Relaxed structures: HfTaSi

Films of HfTaSi with (010) faces were cut to different thicknesses. Each has the bulk's composition, and bare surfaces. Indices refer to the conventional cell of the ordered crystal (Pnma). The in-plane lattice was held at the bulk's, and all atoms relaxed.

The (010) surface of HfTaSi (Pnma), 3.6 Å film, relaxed in PBEsol (VASP):
12
Lattice="8.3626 0 0 0 6.9146 0 0 0 14.7888" pbc="T T F"
Si 1.007 1.867 6.508
Ta 3.571 2.798 6.474
Si 3.175 5.324 6.508
Ta 0.611 6.255 6.474
Hf 6.833 2.981 6.728
Hf 5.711 6.438 6.728
Hf 2.652 0.476 8.061
Hf 1.529 3.934 8.061
Ta 7.752 0.659 8.315
Si 5.188 1.591 8.281
Ta 4.792 4.117 8.315
Si 7.356 5.048 8.281

The (010) surface of HfTaSi (Pnma), 5.4 Å film, relaxed in PBEsol (VASP):
18
Lattice="8.3626 0 0 0 6.9146 0 0 0 16.5776" pbc="T T F"
Si 1.097 1.728 6.397
Si 3.084 5.186 6.397
Ta 3.527 2.643 6.569
Ta 0.654 6.1 6.569
Hf 6.951 3.081 6.711
Hf 5.593 6.538 6.711
Hf 2.751 0.248 8.289
Ta 7.814 0.908 8.289
Si 5.222 1.711 8.289
Hf 1.43 3.705 8.289
Ta 4.73 4.365 8.289
Si 7.322 5.168 8.289
Hf 6.951 3.081 9.867
Hf 5.593 6.538 9.867
Ta 3.527 2.643 10.009
Ta 0.654 6.1 10.009
Si 1.097 1.728 10.18
Si 3.084 5.186 10.18

The (010) surface of HfTaSi (Pnma), 7.2 Å film, relaxed in PBEsol (VASP):
24
Lattice="8.3626 0 0 0 6.9146 0 0 0 18.3664" pbc="T T F"
Si 1.136 1.724 6.474
Ta 3.592 2.645 6.538
Si 3.046 5.181 6.474
Ta 0.589 6.102 6.538
Hf 6.936 3.09 6.673
Hf 5.607 6.547 6.673
Hf 2.771 0.287 8.271
Ta 7.82 0.921 8.295
Si 5.281 1.72 8.261
Hf 1.41 3.745 8.271
Ta 4.724 4.378 8.295
Si 7.262 5.177 8.261
Si 1.1 1.737 10.106
Ta 3.639 2.537 10.071
Hf 6.953 3.17 10.096
Si 3.081 5.194 10.106
Ta 0.542 5.994 10.071
Hf 5.591 6.627 10.096
Hf 2.755 0.368 11.694
Hf 1.426 3.825 11.694
Ta 7.774 0.812 11.829
Ta 4.77 4.27 11.829
Si 5.317 1.734 11.892
Si 7.227 5.191 11.892
